HgN4H8Cl2 (C2/m)

This crystal was built from ZnN4H8Cl2 (C2/m) by replacing Zn by Hg.

We optimised the atoms and lattice with plane-wave HSE06 in VASP, keeping the symmetry. For comparison we relaxed it with r2SCAN (VASP).

Computing times, on virtual CPUs of a shared Intel Xeon server
Method | k-points | One run
HSE06 (VASP) | 2×2×3 | 4.5 min on 1 CPU
r2SCAN (VASP) | 5×5×7 | 5.2 min on 4 CPUs
LAK (VASP) | 5×5×7 | 7 min on 4 CPUs
DD-r2SCANH (VASP) | 3×3×4 | 3.8 min on 12 CPUs
RPA@r2SCAN (VASP) | n/a | 1.8 h on 16 CPUs
HSE06+BSE (VASP) | 5×5×7 | 22 min on 16 CPUs
One run is the wall time to compute the 15-atom cell from scratch, at fixed geometry with those k-points, plus any analysis of its bands, orbitals and charges, which differs between methods. One run of DD-r2SCANH (VASP) leaves out the run for its permittivity. Semilocal runs correct the energies, forces and stresses of HSE06 (VASP) for a coarse k-mesh, and a single run's time leaves them out. The time of a method with +BSE in its name includes its semilocal bands and screening, but not the run whose gap it borrows. The RPA's time for a cell covers about twenty starts of its program, on the primitive cell and several k-meshes, which count as one run.

Spin-orbit coupling is left out of the properties listed below, though the crystal holds Hg. Optical values are for the mean permittivity over polarisations, from direct transitions, broadened by 0.1 eV or more, and lack excitons, local fields and phonons. They have a k-mesh of their own (8×8×10), which can leave them a few per cent off. For HSE06 they come from its own bands, often on a coarser mesh. The onset of absorption is not the band gap. In tests on known crystals, it was typically 23% too low in PBEsol and 8% too low in r2SCAN, but 9% too high with the hybrid HSE06. The HSE06 k-mesh is coarse, which can put its gap about 0.1 eV off.

The crystal is monoclinic (C2/m). Its primitive cell in extended XYZ format, in Å:
15
Lattice="4.7114 -4.1209 -0.0615 4.7114 4.1209 -0.0615 -1.2173 0 4.231" pbc="T T T"
H 4.881 -1.513 1.255
H 3.325 1.513 2.853
H 3.325 -1.513 2.853
H 4.881 1.513 1.255
H 5.463 -2.658 2.316
H 2.743 2.658 1.792
H 2.743 -2.658 1.792
H 5.463 2.658 2.316
N 4.704 -2.423 1.678
N 3.501 2.423 2.43
N 3.501 -2.423 2.43
N 4.704 2.423 1.678
Cl 1.555 0 4.099
Cl 6.651 0 0.009
Hg 0 0 0

At 0 K, the machine-learned potential PET-OMat-S+D3(BJ) finds no imaginary vibration in a supercell of 30 atoms. The RPA's numerical error is about 5 meV per atom in a crystal with a clear gap and 15 in one without, or at times three times that, so it doesn't resolve smaller differences. In RPA@r2SCAN (VASP), at the HSE06 geometry, this crystal's formation energy from the elements is −0.201 eV/atom.

Property | Method and value
Band gap (eV) | HSE06 gives 4.43, r2SCAN gives 3.38
Formation energy (eV/atom) | HSE06 gives −0.293, r2SCAN gives −0.300
Volume per atom (Å³) | HSE06 gives 10.91, r2SCAN gives 10.43
Onset of strong absorption (10 per μm), in eV | HSE06 gives 5.73, r2SCAN gives 4.67

In HSE06 the gap is indirect; the conduction edge is mainly Hg s and N p. The hybrid DD-r2SCANH in the program VASP disagrees on the band gap, giving 5.86 eV. SOGGA11 in the program VASP has no result, as its relaxation didn't settle in 14 steps. Excitons were added by the Bethe-Salpeter equation (HSE06+BSE, in VASP), on PBEsol bands moved rigidly to the gap of HSE06. In tests, such excitons' binding energies lay up to 35% above those of published calculations. The ions are held still. In a polar crystal their screening weakens the real binding, at times severalfold if it is well under 1 eV. The equation's k-mesh and limited bands can put its refractive index 5% off, or 10% near the absorption edge. HSE06's gap is often 1 to 3 eV too narrow in a wide-gap crystal, and about 1 eV in a thin film, which puts the excitons too low by as much, and an index up to 15% too high. In HSE06+BSE, the lowest direct exciton's binding energy is 0.89 eV and the mean refractive index at 589 nm is 1.92. The binding energy counts from the smallest direct gap, and that exciton is dark or weak.